Relaxed structures from a DFT study of interstitial C in GaN (P63mc)

They can include metastable forms and reference structures, such as a clean host or a free molecule. Learned potentials proposed many of the starting structures, and made any amorphous part.

A periodic cell (CGa36N36, charge +2), relaxed in r2SCAN:
73
Lattice="9.5516 0 0 4.7758 8.2719 0 0 0 10.3689" pbc="T T T"
Ga 4.782 4.594 0.006
C 9.854 1.661 1.603
N 3.191 1.845 1.931
N 6.314 1.847 1.945
N 7.919 4.635 1.942
N 6.36 7.323 1.928
N 4.759 4.598 1.957
N 11.135 4.592 1.951
N 9.55 7.35 1.956
N 12.734 7.359 1.953
N 9.057 2.135 2.338
Ga 4.759 0.915 2.591
Ga 3.181 3.68 2.604
Ga 6.344 3.684 2.603
Ga 4.763 6.422 2.605
Ga 7.955 6.448 2.592
Ga 11.148 6.431 2.589
Ga 1.859 0.752 2.691
Ga 7.621 0.762 2.768
Ga 9.518 4.052 2.766
N 4.777 0.919 4.536
N 3.187 3.68 4.542
N 6.372 3.678 4.546
N 4.777 6.431 4.543
N 7.964 6.439 4.537
N 11.149 6.436 4.538
N 1.598 0.917 4.559
N 7.933 0.898 4.627
N 9.558 3.717 4.626
Ga 9.546 1.845 5.185
Ga 3.211 1.86 5.198
Ga 6.336 1.863 5.227
Ga 4.78 4.594 5.195
Ga 7.925 4.617 5.227
Ga 11.184 4.617 5.225
Ga 6.364 7.323 5.198
Ga 12.743 7.313 5.226
Ga 9.558 7.354 5.195
N 3.211 1.843 7.124
N 9.562 1.83 7.148
N 4.78 4.588 7.143
N 6.375 7.317 7.122
N 9.561 7.346 7.141
N 6.36 1.844 7.154
N 7.947 4.597 7.154
N 11.165 4.601 7.153
N 12.74 7.326 7.155
Ga 1.647 0.881 7.678
Ga 7.934 0.893 7.721
Ga 9.558 3.709 7.718
Ga 4.783 0.908 7.785
Ga 3.197 3.672 7.787
Ga 6.362 3.676 7.799
Ga 4.782 6.417 7.786
Ga 7.973 6.431 7.783
Ga 11.145 6.431 7.802
N 1.683 0.867 9.617
N 4.804 0.912 9.734
N 7.969 0.91 9.698
N 3.192 3.672 9.74
N 6.377 3.676 9.748
N 9.567 3.687 9.694
N 4.785 6.432 9.738
N 7.984 6.421 9.73
N 11.156 6.433 9.751
Ga 9.624 1.806 9.898
Ga 3.212 1.832 10.331
Ga 6.388 7.334 10.328
Ga 6.385 1.841 10.356
Ga 7.969 4.589 10.351
Ga 11.155 4.593 10.355
Ga 9.563 7.351 10.366
Ga 12.749 7.353 10.355

A periodic cell (CGa36N36, charge +4), relaxed in r2SCAN:
73
Lattice="9.5516 0 0 4.7758 8.2719 0 0 0 10.3689" pbc="T T T"
Ga 3.223 1.861 0.08
C 0.951 0.551 1.184
N 9.71 1.497 1.811
N 6.149 7.662 1.809
N 6.445 1.853 1.937
N 4.831 4.649 1.937
N 7.972 4.596 1.918
N 11.171 4.578 1.932
N 12.691 7.325 1.928
N 9.553 7.378 1.931
N 3.304 1.904 2.018
Ga 7.933 0.838 2.614
Ga 4.881 0.93 2.618
Ga 6.378 3.678 2.599
Ga 3.249 3.756 2.619
Ga 9.592 3.799 2.604
Ga 4.694 6.446 2.613
Ga 8.097 6.394 2.607
Ga 11.13 6.422 2.597
Ga 1.93 1.105 2.989
N 7.969 0.915 4.534
N 6.366 3.674 4.53
N 9.56 3.657 4.508
N 4.779 6.441 4.533
N 7.95 6.447 4.507
N 11.135 6.427 4.53
N 4.795 0.918 4.551
N 3.195 3.691 4.552
N 1.625 0.936 4.777
Ga 6.378 1.847 5.189
Ga 9.492 1.861 5.204
Ga 4.79 4.598 5.19
Ga 7.943 4.583 5.153
Ga 11.162 4.604 5.187
Ga 6.359 7.286 5.203
Ga 12.722 7.344 5.177
Ga 9.569 7.362 5.188
Ga 3.306 1.908 5.271
N 6.343 1.832 7.129
N 4.762 4.571 7.13
N 7.946 4.584 7.09
N 11.143 4.587 7.125
N 12.72 7.339 7.111
N 9.546 7.352 7.125
N 3.192 1.841 7.204
N 9.512 1.845 7.18
N 6.355 7.311 7.179
Ga 1.579 0.909 7.402
Ga 7.897 0.884 7.739
Ga 9.544 3.721 7.726
Ga 4.717 6.392 7.741
Ga 7.996 6.4 7.725
Ga 4.781 0.9 7.799
Ga 3.173 3.687 7.8
Ga 6.356 3.666 7.756
Ga 11.134 6.426 7.757
N 4.727 0.91 9.749
N 7.89 0.896 9.693
N 3.155 3.638 9.749
N 6.36 3.67 9.714
N 9.548 3.745 9.687
N 4.725 6.384 9.695
N 8.017 6.395 9.686
N 11.141 6.431 9.711
Ga 9.36 1.966 10.108
Ga 6.384 7.125 10.11
N 1.425 0.824 10.282
Ga 7.938 4.582 10.332
Ga 12.711 7.337 10.347
Ga 6.328 1.841 10.356
Ga 4.76 4.558 10.357
Ga 11.154 4.613 10.351
Ga 9.572 7.351 10.351

A periodic cell (CGa36N36), relaxed in r2SCAN:
73
Lattice="9.5516 0 0 4.7758 8.2719 0 0 0 10.3689" pbc="T T T"
C 9.216 1.665 1.76
N 3.232 1.847 1.886
N 6.26 1.852 1.881
N 4.787 4.607 1.935
N 7.974 4.57 1.919
N 11.171 4.623 1.888
N 9.537 7.338 1.927
N 12.702 7.278 1.885
N 6.365 7.371 1.919
Ga 7.71 0.798 2.559
Ga 4.764 0.909 2.561
Ga 3.183 3.673 2.555
Ga 6.363 3.662 2.565
Ga 4.766 6.445 2.565
Ga 7.941 6.415 2.554
Ga 11.139 6.427 2.56
Ga 1.878 0.826 2.715
Ga 9.61 3.943 2.711
N 9.947 2.034 2.773
N 4.789 0.916 4.51
N 7.91 0.892 4.488
N 3.185 3.672 4.51
N 6.374 3.676 4.513
N 4.782 6.438 4.513
N 7.958 6.426 4.503
N 11.153 6.441 4.508
N 1.715 0.845 4.63
N 9.554 3.807 4.624
Ga 9.577 1.845 4.922
Ga 4.778 4.596 5.145
Ga 9.551 7.348 5.144
Ga 6.372 1.839 5.157
Ga 3.236 1.851 5.204
Ga 7.932 4.62 5.2
Ga 11.183 4.628 5.2
Ga 6.381 7.308 5.202
Ga 12.741 7.355 5.152
N 9.551 1.832 6.993
N 3.203 1.85 7.132
N 6.356 1.842 7.097
N 4.776 4.593 7.099
N 7.941 4.6 7.132
N 11.167 4.599 7.129
N 6.368 7.324 7.133
N 9.544 7.344 7.097
N 12.736 7.335 7.093
Ga 1.581 0.922 7.676
Ga 4.781 0.907 7.747
Ga 7.968 0.92 7.674
Ga 9.553 3.657 7.675
Ga 11.14 6.438 7.746
Ga 3.197 3.68 7.765
Ga 6.359 3.673 7.755
Ga 4.77 6.425 7.754
Ga 7.962 6.428 7.772
N 1.611 0.915 9.635
N 7.933 0.905 9.616
N 9.561 3.688 9.635
N 4.774 0.904 9.687
N 3.197 3.681 9.712
N 6.369 3.679 9.705
N 4.779 6.434 9.706
N 7.962 6.429 9.72
N 11.135 6.435 9.688
Ga 9.551 1.831 10.201
Ga 3.187 1.833 10.306
Ga 6.365 1.83 10.304
Ga 7.978 4.578 10.319
Ga 11.142 4.596 10.306
Ga 6.368 7.371 10.32
Ga 9.554 7.35 10.337
Ga 12.729 7.357 10.304
Ga 4.784 4.601 10.356

A periodic cell (CGa36N36, atomic moments summing to 1.4 μB), relaxed in r2SCAN:
73
Lattice="9.5516 0 0 4.7758 8.2719 0 0 0 10.3689" pbc="T T T"
C 9.19 1.662 1.559
N 3.229 1.84 1.912
N 6.29 1.838 1.903
N 4.793 4.601 1.936
N 7.978 4.585 1.936
N 11.173 4.628 1.91
N 9.541 7.342 1.932
N 12.704 7.283 1.903
N 6.371 7.366 1.935
N 9.982 2.076 2.519
Ga 7.773 0.809 2.554
Ga 4.769 0.908 2.566
Ga 3.19 3.675 2.56
Ga 6.376 3.663 2.562
Ga 4.773 6.441 2.563
Ga 7.95 6.423 2.565
Ga 11.135 6.428 2.565
Ga 1.823 0.833 2.719
Ga 9.599 3.909 2.718
N 4.792 0.916 4.516
N 7.96 0.916 4.489
N 3.19 3.676 4.516
N 6.379 3.683 4.513
N 4.79 6.435 4.513
N 7.966 6.435 4.518
N 11.152 6.444 4.515
N 1.675 0.874 4.64
N 9.556 3.766 4.639
Ga 6.375 1.847 5.142
Ga 9.584 1.854 5.065
Ga 12.75 7.35 5.141
Ga 3.233 1.854 5.202
Ga 4.783 4.596 5.153
Ga 7.937 4.622 5.203
Ga 11.185 4.626 5.201
Ga 6.382 7.316 5.204
Ga 9.556 7.352 5.164
N 6.348 1.846 7.079
N 9.547 1.832 7.057
N 3.203 1.85 7.131
N 4.777 4.592 7.109
N 7.939 4.604 7.134
N 11.169 4.6 7.13
N 6.368 7.325 7.135
N 9.545 7.345 7.114
N 12.737 7.324 7.077
Ga 7.935 0.9 7.648
Ga 1.6 0.912 7.687
Ga 9.553 3.683 7.685
Ga 4.78 0.912 7.757
Ga 3.196 3.679 7.774
Ga 6.362 3.67 7.76
Ga 4.771 6.425 7.76
Ga 7.959 6.429 7.788
Ga 11.143 6.436 7.756
N 1.61 0.914 9.635
N 7.883 0.872 9.563
N 9.561 3.695 9.63
N 4.766 0.91 9.7
N 3.194 3.679 9.721
N 6.373 3.672 9.711
N 4.777 6.435 9.711
N 7.955 6.428 9.733
N 11.134 6.426 9.698
Ga 9.498 1.807 10.065
Ga 3.175 1.833 10.328
Ga 6.368 1.825 10.318
Ga 7.982 4.571 10.34
Ga 11.138 4.588 10.326
Ga 9.552 7.35 10.344
Ga 6.361 7.378 10.338
Ga 12.727 7.356 10.317
Ga 4.785 4.598 10.358

A periodic cell (CGa36N36, charge -2), relaxed in r2SCAN:
73
Lattice="9.5516 0 0 4.7758 8.2719 0 0 0 10.3689" pbc="T T T"
Ga 4.824 4.588 0.026
C 9.89 1.999 1.835
N 6.287 1.786 1.896
N 3.294 1.854 1.891
N 8.028 4.612 1.897
N 11.282 4.685 1.906
N 6.425 7.318 1.925
N 9.577 7.331 1.949
N 12.77 7.323 1.923
N 4.875 4.576 1.968
Ga 1.71 0.916 2.519
Ga 4.754 0.899 2.576
Ga 6.512 3.588 2.574
Ga 3.243 3.673 2.556
Ga 9.661 3.77 2.574
Ga 4.822 6.433 2.571
Ga 7.982 6.405 2.571
Ga 11.187 6.429 2.579
Ga 7.636 0.716 2.789
N 8.907 1.924 2.91
N 1.627 0.893 4.493
N 4.736 0.909 4.531
N 6.414 3.641 4.536
N 3.227 3.674 4.521
N 4.787 6.423 4.534
N 7.964 6.431 4.524
N 11.158 6.417 4.53
N 9.629 3.81 4.571
N 7.743 0.762 4.766
Ga 9.453 1.832 4.819
Ga 4.827 4.58 5.146
Ga 6.377 7.364 5.149
Ga 3.153 1.835 5.152
Ga 6.29 1.83 5.249
Ga 8.001 4.595 5.162
Ga 11.201 4.604 5.192
Ga 9.568 7.339 5.153
Ga 12.733 7.259 5.26
N 9.539 1.828 6.981
N 3.189 1.839 7.104
N 4.806 4.585 7.112
N 7.961 4.594 7.113
N 11.192 4.596 7.134
N 6.378 7.337 7.104
N 9.569 7.337 7.11
N 6.333 1.846 7.181
N 12.756 7.295 7.19
Ga 1.561 0.93 7.689
Ga 7.978 0.916 7.692
Ga 9.574 3.643 7.674
Ga 4.757 0.899 7.768
Ga 3.217 3.668 7.764
Ga 6.387 3.675 7.783
Ga 4.807 6.411 7.787
Ga 7.97 6.428 7.753
Ga 11.148 6.417 7.797
N 1.63 0.917 9.629
N 9.593 3.702 9.608
N 4.786 0.896 9.699
N 7.973 0.917 9.654
N 3.234 3.68 9.709
N 6.404 3.669 9.728
N 4.81 6.424 9.734
N 7.982 6.434 9.698
N 11.162 6.439 9.729
Ga 3.197 1.833 10.329
Ga 6.39 1.808 10.334
Ga 9.575 1.849 10.342
Ga 8.022 4.583 10.328
Ga 11.168 4.581 10.344
Ga 6.396 7.379 10.346
Ga 12.766 7.376 10.345
Ga 9.567 7.344 10.365

A periodic cell (CGa36N36, charge -1, atomic moments summing to 0.6 μB), relaxed in r2SCAN:
73
Lattice="9.5516 0 0 4.7758 8.2719 0 0 0 10.3689" pbc="T T T"
C 9.19 1.661 1.703
N 3.23 1.837 1.887
N 6.244 1.838 1.888
N 4.789 4.602 1.941
N 7.978 4.577 1.93
N 11.166 4.626 1.886
N 9.53 7.334 1.934
N 12.682 7.252 1.891
N 6.367 7.37 1.929
Ga 7.748 0.803 2.526
Ga 3.171 3.665 2.547
Ga 4.753 0.903 2.566
Ga 6.376 3.65 2.556
Ga 7.936 6.412 2.563
Ga 11.125 6.415 2.565
Ga 4.762 6.451 2.557
Ga 1.824 0.85 2.716
Ga 9.61 3.88 2.708
N 9.976 2.057 2.772
N 4.794 0.915 4.516
N 7.914 0.891 4.477
N 3.185 3.675 4.509
N 6.375 3.678 4.511
N 4.785 6.437 4.512
N 7.958 6.429 4.513
N 11.152 6.446 4.515
N 1.737 0.835 4.66
N 9.551 3.831 4.653
Ga 9.594 1.855 4.862
Ga 6.381 1.838 5.143
Ga 4.779 4.596 5.139
Ga 12.744 7.361 5.142
Ga 3.241 1.851 5.205
Ga 7.933 4.624 5.205
Ga 11.181 4.632 5.202
Ga 6.384 7.309 5.208
Ga 9.549 7.348 5.15
N 9.553 1.833 6.98
N 6.355 1.844 7.086
N 3.212 1.857 7.135
N 4.779 4.594 7.099
N 7.935 4.605 7.138
N 11.175 4.604 7.132
N 6.367 7.32 7.141
N 9.543 7.344 7.105
N 12.737 7.333 7.085
Ga 1.581 0.927 7.666
Ga 7.973 0.923 7.657
Ga 9.555 3.656 7.663
Ga 4.785 0.91 7.752
Ga 3.2 3.683 7.771
Ga 6.361 3.67 7.758
Ga 4.769 6.426 7.758
Ga 7.959 6.429 7.79
Ga 11.143 6.441 7.751
N 1.616 0.92 9.618
N 7.922 0.897 9.589
N 9.566 3.696 9.613
N 4.776 0.905 9.689
N 3.201 3.684 9.716
N 6.37 3.676 9.708
N 4.778 6.435 9.708
N 7.957 6.43 9.733
N 11.136 6.438 9.69
Ga 9.537 1.83 10.221
Ga 3.182 1.831 10.312
Ga 6.376 1.826 10.317
Ga 7.989 4.567 10.333
Ga 11.137 4.595 10.31
Ga 6.361 7.389 10.333
Ga 9.552 7.351 10.347
Ga 12.731 7.367 10.317
Ga 4.787 4.602 10.365

A periodic cell (CGa36N36, charge +1, atomic moments summing to 0.8 μB), relaxed in r2SCAN:
73
Lattice="9.5516 0 0 4.7758 8.2719 0 0 0 10.3689" pbc="T T T"
Ga 4.782 4.597 0.01
C 9.875 1.661 1.66
N 3.236 1.847 1.922
N 6.299 1.846 1.936
N 7.925 4.646 1.942
N 6.378 7.319 1.926
N 4.764 4.607 1.959
N 11.136 4.582 1.953
N 9.559 7.346 1.957
N 12.735 7.361 1.952
N 9.015 2.14 2.411
Ga 1.81 0.811 2.635
Ga 4.761 0.911 2.591
Ga 3.189 3.671 2.595
Ga 6.356 3.682 2.59
Ga 4.778 6.437 2.598
Ga 11.153 6.423 2.587
Ga 7.956 6.452 2.592
Ga 7.649 0.796 2.743
Ga 9.511 3.998 2.758
N 1.603 0.92 4.542
N 4.775 0.917 4.539
N 3.189 3.68 4.541
N 6.375 3.677 4.541
N 4.779 6.435 4.542
N 7.963 6.442 4.54
N 11.15 6.432 4.538
N 7.916 0.886 4.627
N 9.56 3.739 4.638
Ga 9.541 1.849 5.139
Ga 3.199 1.852 5.189
Ga 6.337 1.858 5.223
Ga 4.783 4.595 5.188
Ga 7.929 4.621 5.228
Ga 11.182 4.616 5.229
Ga 6.367 7.343 5.187
Ga 12.74 7.316 5.223
Ga 9.559 7.352 5.19
N 3.208 1.842 7.119
N 9.559 1.828 7.109
N 4.781 4.588 7.139
N 6.374 7.324 7.119
N 9.562 7.342 7.137
N 6.358 1.845 7.151
N 7.947 4.594 7.156
N 11.163 4.597 7.16
N 12.739 7.326 7.154
Ga 1.626 0.895 7.691
Ga 7.949 0.904 7.723
Ga 9.556 3.682 7.729
Ga 4.78 0.906 7.777
Ga 3.196 3.67 7.785
Ga 6.363 3.675 7.799
Ga 4.784 6.42 7.783
Ga 7.969 6.431 7.781
Ga 11.146 6.428 7.804
N 1.678 0.872 9.617
N 4.803 0.906 9.722
N 7.959 0.906 9.681
N 3.195 3.672 9.737
N 6.375 3.676 9.748
N 9.564 3.676 9.689
N 4.787 6.433 9.735
N 7.985 6.419 9.726
N 11.155 6.426 9.752
Ga 9.613 1.792 10.063
Ga 3.212 1.827 10.332
Ga 6.392 7.34 10.333
Ga 6.383 1.834 10.351
Ga 7.976 4.585 10.354
Ga 11.148 4.581 10.355
Ga 9.562 7.35 10.367
Ga 12.748 7.357 10.354

A periodic cell (CGa36N36, charge +3, atomic moments summing to 0.7 μB), relaxed in r2SCAN:
73
Lattice="9.5516 0 0 4.7758 8.2719 0 0 0 10.3689" pbc="T T T"
Ga 3.199 1.846 0.083
C 0.835 0.476 1.13
N 9.694 1.542 1.849
N 6.432 1.854 1.941
N 4.825 4.638 1.941
N 7.979 4.604 1.93
N 11.174 4.583 1.937
N 12.695 7.325 1.94
N 9.559 7.38 1.937
N 6.193 7.62 1.855
N 3.29 1.897 2.022
Ga 4.864 0.933 2.618
Ga 7.948 0.857 2.598
Ga 3.243 3.742 2.618
Ga 6.383 3.682 2.595
Ga 9.604 3.737 2.584
Ga 8.038 6.448 2.582
Ga 11.127 6.421 2.595
Ga 4.72 6.45 2.599
Ga 1.87 1.076 2.921
N 7.97 0.918 4.533
N 6.37 3.676 4.531
N 9.562 3.658 4.51
N 4.782 6.44 4.534
N 7.948 6.45 4.509
N 11.136 6.428 4.533
N 4.794 0.922 4.557
N 3.197 3.689 4.557
N 1.623 0.937 4.746
Ga 7.953 4.59 5.141
Ga 6.38 1.847 5.185
Ga 9.506 1.858 5.199
Ga 4.79 4.598 5.186
Ga 11.159 4.602 5.184
Ga 6.363 7.303 5.199
Ga 12.726 7.346 5.167
Ga 9.565 7.361 5.182
Ga 3.28 1.893 5.257
N 6.343 1.835 7.128
N 4.763 4.569 7.129
N 7.951 4.586 7.089
N 11.145 4.588 7.128
N 12.724 7.341 7.108
N 9.547 7.353 7.127
N 3.184 1.835 7.202
N 9.513 1.846 7.179
N 6.357 7.312 7.179
Ga 1.571 0.905 7.464
Ga 7.899 0.887 7.742
Ga 9.546 3.72 7.734
Ga 4.721 6.391 7.742
Ga 7.997 6.401 7.733
Ga 4.779 0.904 7.802
Ga 3.175 3.682 7.803
Ga 6.361 3.669 7.757
Ga 11.138 6.429 7.762
N 4.735 0.918 9.748
N 7.894 0.906 9.691
N 3.163 3.64 9.749
N 6.368 3.675 9.715
N 9.555 3.743 9.694
N 4.733 6.379 9.691
N 8.021 6.4 9.693
N 11.154 6.439 9.715
Ga 9.384 1.951 10.122
Ga 6.384 7.147 10.116
N 1.464 0.841 10.251
Ga 7.947 4.587 10.35
Ga 6.331 1.844 10.361
Ga 4.763 4.557 10.362
Ga 11.165 4.618 10.359
Ga 9.583 7.359 10.358
Ga 12.738 7.353 10.365

A periodic cell (CGa36N36, charge +4), relaxed in r2SCAN:
73
Lattice="9.5516 0 0 4.7758 8.2719 0 0 0 10.3689" pbc="T T T"
Ga 9.553 7.356 0.004
Ga 3.32 1.943 0.103
Ga 6.349 7.185 0.103
C 10.242 1.433 0.952
N 6.409 1.837 1.928
N 4.787 4.586 1.93
N 7.975 4.564 1.929
N 11.164 4.575 1.935
N 9.573 7.34 1.941
N 12.765 7.343 1.935
N 3.239 1.827 2.021
N 9.66 1.778 1.974
N 6.401 7.311 2.022
Ga 7.841 0.82 2.644
Ga 4.848 0.887 2.601
Ga 3.212 3.692 2.614
Ga 6.366 3.674 2.583
Ga 9.573 3.83 2.641
Ga 4.776 6.395 2.614
Ga 8.022 6.39 2.602
Ga 11.156 6.426 2.577
Ga 1.915 0.731 2.853
N 4.791 0.909 4.535
N 3.198 3.691 4.54
N 6.364 3.686 4.519
N 4.777 6.421 4.54
N 7.983 6.438 4.536
N 11.144 6.442 4.514
N 7.969 0.921 4.557
N 9.557 3.682 4.557
N 1.611 0.912 4.713
Ga 3.278 1.896 5.186
Ga 6.347 1.868 5.156
Ga 9.515 1.87 5.152
Ga 4.783 4.596 5.196
Ga 7.928 4.611 5.158
Ga 11.182 4.625 5.156
Ga 6.371 7.249 5.188
Ga 12.738 7.315 5.157
Ga 9.568 7.352 5.192
N 3.183 1.87 7.146
N 6.294 1.867 7.092
N 4.76 4.601 7.143
N 7.897 4.646 7.094
N 11.173 4.629 7.089
N 12.724 7.306 7.089
N 9.537 7.361 7.144
N 6.343 7.332 7.15
Ga 1.605 0.909 7.281
N 9.497 1.874 7.284
Ga 7.762 0.817 7.632
Ga 9.539 3.901 7.634
Ga 4.745 0.916 7.781
Ga 3.175 3.704 7.777
Ga 6.342 3.69 7.765
Ga 4.748 6.423 7.778
Ga 11.129 6.443 7.774
Ga 7.95 6.461 7.785
Ga 9.274 2.007 9.349
N 7.836 0.879 9.609
N 9.523 3.818 9.612
N 4.726 0.923 9.734
N 3.159 3.68 9.73
N 6.358 3.684 9.716
N 11.137 6.442 9.724
N 4.763 6.457 9.73
N 7.937 6.479 9.736
N 1.306 1.084 10.289
Ga 6.34 1.857 10.35
Ga 4.768 4.603 10.359
Ga 7.929 4.617 10.352
Ga 11.136 4.616 10.355
Ga 12.718 7.356 10.355

A periodic cell (CGa36N36, charge +4), relaxed in r2SCAN:
73
Lattice="9.5516 0 0 4.7758 8.2719 0 0 0 10.3689" pbc="T T T"
C 9.555 0.009 1.81
N 9.562 1.398 1.874
N 3.235 1.863 1.904
N 6.325 1.865 1.903
N 4.78 4.546 1.903
N 7.943 4.579 1.925
N 11.162 4.576 1.926
N 9.551 7.369 1.926
N 5.983 7.594 1.86
N 13.135 7.59 1.863
Ga 4.779 0.941 2.599
Ga 3.21 3.663 2.599
Ga 6.347 3.663 2.6
Ga 9.551 3.816 2.642
Ga 8.103 6.345 2.649
Ga 1.818 1.041 2.742
Ga 7.743 1.044 2.743
Ga 4.78 6.19 2.735
Ga 10.99 6.338 2.654
N 4.782 0.923 4.53
N 3.194 3.675 4.531
N 6.371 3.676 4.53
N 9.558 3.664 4.522
N 7.956 6.439 4.524
N 11.161 6.439 4.525
N 1.614 0.928 4.591
N 7.949 0.93 4.591
N 4.784 6.417 4.586
Ga 9.558 1.841 5.209
Ga 3.222 1.857 5.23
Ga 6.341 1.858 5.23
Ga 4.782 4.561 5.228
Ga 7.944 4.581 5.204
Ga 11.173 4.581 5.205
Ga 6.376 7.352 5.208
Ga 9.558 7.382 5.206
Ga 12.742 7.353 5.207
N 3.197 1.842 7.142
N 6.356 1.843 7.142
N 9.552 1.842 7.132
N 4.777 4.579 7.141
N 7.962 4.593 7.134
N 11.144 4.593 7.135
N 6.375 7.346 7.131
N 9.553 7.348 7.135
N 12.731 7.347 7.131
Ga 1.606 0.923 7.721
Ga 7.947 0.924 7.722
Ga 4.777 6.416 7.721
Ga 4.777 0.918 7.774
Ga 3.187 3.673 7.773
Ga 6.367 3.673 7.772
Ga 9.553 3.68 7.757
Ga 7.966 6.427 7.757
Ga 11.141 6.428 7.758
N 1.613 0.93 9.678
N 4.782 0.917 9.72
N 7.952 0.932 9.68
N 3.188 3.68 9.72
N 6.375 3.68 9.719
N 9.557 3.683 9.743
N 4.784 6.42 9.679
N 7.969 6.433 9.742
N 11.149 6.435 9.745
Ga 9.559 1.831 10.168
Ga 6.367 7.361 10.168
Ga 12.752 7.361 10.168
Ga 3.198 1.845 10.31
Ga 6.365 1.846 10.309
Ga 4.782 4.589 10.309
Ga 7.951 4.589 10.319
Ga 11.164 4.589 10.32
Ga 9.558 7.37 10.32

A periodic cell (CGa36N36, charge +2), relaxed in r2SCAN:
73
Lattice="9.5516 0 0 4.7758 8.2719 0 0 0 10.3689" pbc="T T T"
Ga 6.375 1.841 0.001
Ga 9.553 1.838 0.03
Ga 3.178 1.851 0.01
Ga 4.776 4.598 0.022
Ga 7.962 4.59 0.001
Ga 11.14 4.596 0.016
Ga 6.359 7.353 0.01
Ga 12.735 7.356 0.019
N 8.935 7.703 1.551
N 6.375 1.827 1.967
N 9.541 1.838 1.982
N 3.148 1.883 1.975
N 4.777 4.589 1.982
N 7.966 4.584 1.968
N 11.146 4.575 1.978
N 6.311 7.355 1.976
N 12.752 7.351 1.98
C 9.836 7.22 2.147
Ga 1.571 0.925 2.628
Ga 7.97 0.912 2.636
Ga 3.181 3.691 2.631
Ga 6.37 3.67 2.61
Ga 9.558 3.662 2.636
Ga 4.76 6.423 2.63
Ga 4.756 1.267 2.743
Ga 7.646 6.271 2.742
Ga 11.423 6.27 2.787
N 1.596 0.918 4.568
N 4.781 0.921 4.6
N 7.97 0.91 4.575
N 3.198 3.675 4.575
N 6.377 3.672 4.556
N 9.566 3.671 4.575
N 4.787 6.426 4.573
N 7.964 6.427 4.598
N 11.189 6.406 4.664
Ga 3.156 1.848 5.232
Ga 6.409 1.847 5.228
Ga 9.558 1.834 5.225
Ga 4.788 4.591 5.224
Ga 7.975 4.556 5.227
Ga 9.574 7.341 5.221
Ga 6.349 7.374 5.231
Ga 11.154 4.551 5.261
Ga 12.781 7.366 5.261
N 3.164 1.846 7.16
N 6.384 1.843 7.156
N 9.551 1.831 7.172
N 4.777 4.589 7.171
N 7.96 4.566 7.156
N 11.143 4.571 7.187
N 9.548 7.349 7.186
N 6.349 7.359 7.159
N 12.751 7.356 7.187
Ga 4.774 0.97 7.726
Ga 7.912 6.399 7.727
Ga 1.585 0.918 7.816
Ga 7.965 0.919 7.819
Ga 3.189 3.674 7.819
Ga 6.364 3.673 7.813
Ga 9.55 3.661 7.819
Ga 4.777 6.424 7.819
Ga 11.181 6.406 7.756
N 4.776 0.977 9.686
N 7.916 6.405 9.686
N 11.149 6.431 9.735
N 1.597 0.918 9.769
N 7.96 0.918 9.77
N 3.183 3.686 9.766
N 6.368 3.678 9.764
N 9.553 3.677 9.769
N 4.77 6.434 9.766
Ga 9.522 7.373 9.879

A periodic cell (CGa36N36, charge +2), relaxed in r2SCAN:
73
Lattice="9.5516 0 0 4.7758 8.2719 0 0 0 10.3689" pbc="T T T"
Ga 9.552 7.362 0.001
N 4.91 4.011 1.506
N 3.167 1.812 1.946
N 6.386 1.79 1.939
N 7.956 4.607 1.931
N 11.132 4.618 1.934
N 12.703 7.392 1.943
N 9.555 1.851 1.951
N 6.352 7.349 1.952
N 9.534 7.353 1.952
C 4.56 4.891 2.219
Ga 1.582 0.912 2.59
Ga 4.773 0.907 2.595
Ga 7.97 0.931 2.595
Ga 9.543 3.69 2.582
Ga 7.952 6.444 2.603
Ga 11.127 6.46 2.601
Ga 2.87 3.5 2.732
Ga 6.639 3.5 2.693
Ga 4.742 6.782 2.774
N 1.598 0.943 4.537
N 4.78 0.933 4.535
N 7.966 0.947 4.541
N 9.555 3.697 4.527
N 7.958 6.458 4.541
N 11.148 6.46 4.541
N 3.176 3.689 4.587
N 6.37 3.697 4.557
N 4.777 6.507 4.645
Ga 3.197 1.817 5.209
Ga 6.364 1.828 5.197
Ga 9.559 1.86 5.194
Ga 4.778 4.636 5.191
Ga 7.987 4.637 5.194
Ga 11.115 4.643 5.204
Ga 6.405 7.398 5.231
Ga 9.553 7.369 5.193
Ga 12.7 7.401 5.232
N 3.183 1.826 7.135
N 6.369 1.827 7.124
N 9.555 1.85 7.139
N 7.98 4.618 7.121
N 11.126 4.62 7.13
N 9.55 7.363 7.139
N 4.776 4.601 7.151
N 6.381 7.373 7.157
N 12.717 7.374 7.157
Ga 3.14 3.661 7.701
Ga 6.417 3.661 7.688
Ga 4.772 6.483 7.724
Ga 1.588 0.932 7.794
Ga 4.777 0.921 7.783
Ga 7.965 0.936 7.784
Ga 9.553 3.683 7.778
Ga 7.966 6.449 7.785
Ga 11.133 6.451 7.79
N 6.435 3.651 9.637
N 1.593 0.921 9.743
N 4.781 0.932 9.737
N 7.975 0.922 9.73
N 3.156 3.663 9.661
N 9.564 3.684 9.73
N 4.777 6.447 9.7
N 7.96 6.444 9.737
N 11.146 6.446 9.739
Ga 4.799 4.567 9.869
Ga 3.185 1.841 10.348
Ga 6.383 1.835 10.341
Ga 7.974 4.607 10.332
Ga 11.15 4.61 10.335
Ga 9.557 1.847 10.361
Ga 6.367 7.353 10.355
Ga 12.738 7.36 10.353
